Relaxed structures: Nb3WS8

In Nb3WS8, one Nb atom in 9 (site 2 of 3) was replaced by Sc, V or Ta. All runs used one cell of 36 atoms, in which the atoms and the lattice relaxed.

Nb3WS8 (Cm), relaxed in rVV10:
{"group": "Cm", "cell": {"a": 5.771, "b": 3.332, "c": 24.503, "beta": 94.58}, "sites": [["Nb", "2a", 0.0001, 0, 0.0003], ["Nb", "2a", 0.2499, 0, 0.7497], ["Nb", "2a", 0.4997, 0, 0.4989], ["S", "2a", 0.0613, 0.5, 0.6847], ["S", "2a", 0.0618, 0, 0.1866], ["S", "2a", 0.1046, 0, 0.3128], ["S", "2a", 0.1053, 0.5, 0.8149], ["S", "2a", 0.311, 0.5, 0.4338], ["S", "2a", 0.3115, 0, 0.9355], ["S", "2a", 0.355, 0.5, 0.564], ["S", "2a", 0.3555, 0, 0.0657], ["W", "2a", 0.2498, 0.5, 0.2496]]}

Sc substituting for Nb (site 2 of 3) in Nb3WS8 (Cm), 1 in 9, relaxed in rVV10:
36
Lattice="-5.026 -2.9018 -0.0043 5.0264 -2.9023 0.0021 1.6967 0.9796 24.3903" pbc="T T T"
S -3.365 -1.943 1.55
S -0.014 -1.943 1.558
S 3.337 -1.943 1.555
S 0.018 -3.947 4.508
S 3.293 -3.815 4.51
S 1.77 -0.913 4.511
Nb 1.692 -4.827 6.115
Sc 0.017 -1.925 6.091
Nb 3.368 -1.926 6.117
S 0.017 -3.937 7.7
S 3.301 -3.821 7.702
S 1.76 -0.919 7.702
S -1.655 -2.89 10.645
S 1.694 -2.89 10.648
S 0.019 0.01 10.648
Nb 0.018 -3.859 12.229
Nb -1.657 -0.957 12.229
Nb 1.693 -0.957 12.231
S -1.658 -2.892 13.811
S 1.693 -2.892 13.813
S 0.017 0.01 13.813
S -3.34 -1.928 16.762
S 0.011 -1.928 16.764
S 3.362 -1.928 16.766
W -1.665 -2.896 18.3
W 1.686 -2.896 18.302
W 0.01 0.006 18.302
S -3.342 -1.929 19.833
S 0.009 -1.929 19.835
S 3.36 -1.93 19.837
S 0.009 -3.865 22.776
S -1.667 -0.962 22.776
S 1.684 -0.962 22.78
Nb 0.008 -1.93 24.367
Nb 3.359 -1.931 24.369
Nb 1.683 0.972 24.369

V substituting for Nb (site 2 of 3) in Nb3WS8 (Cm), 1 in 9, spin-polarized, relaxed in rVV10:
36
Lattice="-4.9854 -2.8783 -0.0042 4.9855 -2.8785 0.0021 1.6775 0.9685 24.406" pbc="T T T"
Nb -1.678 -2.888 0
Nb 1.646 -2.888 0.002
Nb -0.016 -0.009 0.002
S -3.341 -1.929 1.585
S -0.017 -1.929 1.586
S 3.306 -1.929 1.59
S -0.003 -3.788 4.552
S -1.62 -0.987 4.552
S 1.614 -0.987 4.556
Nb 1.658 -4.798 6.112
V -0.001 -1.92 6.108
Nb 3.321 -1.922 6.114
S -0.003 -3.786 7.659
S -1.618 -0.988 7.659
S 1.613 -0.988 7.661
S -1.636 -2.863 10.624
S 1.689 -2.864 10.626
S 5.012 -2.862 10.629
Nb 0.026 -3.823 12.216
Nb -1.636 -0.944 12.216
Nb 1.688 -0.944 12.218
S -1.636 -2.864 13.806
S 1.687 -2.864 13.808
S 0.025 0.014 13.808
S -3.306 -1.908 16.763
S 0.018 -1.908 16.766
S 3.342 -1.909 16.768
W -1.645 -2.869 18.31
W 1.679 -2.869 18.312
W 0.017 0.01 18.312
S -3.308 -1.91 19.852
S 0.016 -1.91 19.855
S 3.339 -1.91 19.857
S 0 -3.838 22.809
S -1.662 -0.959 22.809
S 1.662 -0.959 22.811

Ta substituting for Nb (site 2 of 3) in Nb3WS8 (Cm), 1 in 9, relaxed in rVV10:
36
Lattice="-4.9973 -2.8852 -0.0035 4.9975 -2.8855 0.0017 1.6797 0.9698 24.4362" pbc="T T T"
S -3.331 -1.923 1.571
S 0 -1.924 1.573
S 3.332 -1.924 1.574
S 0.003 -3.837 4.526
S -1.656 -0.964 4.526
S 1.662 -0.964 4.527
Nb -3.329 -1.922 6.116
Ta 0.002 -1.922 6.118
Nb 3.334 -1.922 6.119
S 0.002 -3.838 7.703
S -1.657 -0.965 7.703
S 1.66 -0.965 7.704
S -1.657 -2.88 10.654
S 1.674 -2.881 10.655
S 0.008 0.005 10.655
Nb 0.008 -3.843 12.244
Nb -1.658 -0.957 12.244
Nb 1.674 -0.957 12.246
S -1.659 -2.881 13.833
S 1.673 -2.881 13.834
S 0.007 0.004 13.834
S -3.321 -1.917 16.79
S 0.011 -1.917 16.791
S 3.342 -1.917 16.793
W -1.656 -2.88 18.334
W 1.676 -2.88 18.335
W 0.01 0.006 18.335
S -3.322 -1.918 19.874
S 0.009 -1.918 19.875
S 3.341 -1.918 19.877
S 0.015 -3.838 22.828
S -1.651 -0.953 22.828
S 1.681 -0.953 22.829
Nb -3.317 -1.915 24.422
Nb 0.015 -1.915 24.423
Nb 3.346 -1.915 24.425
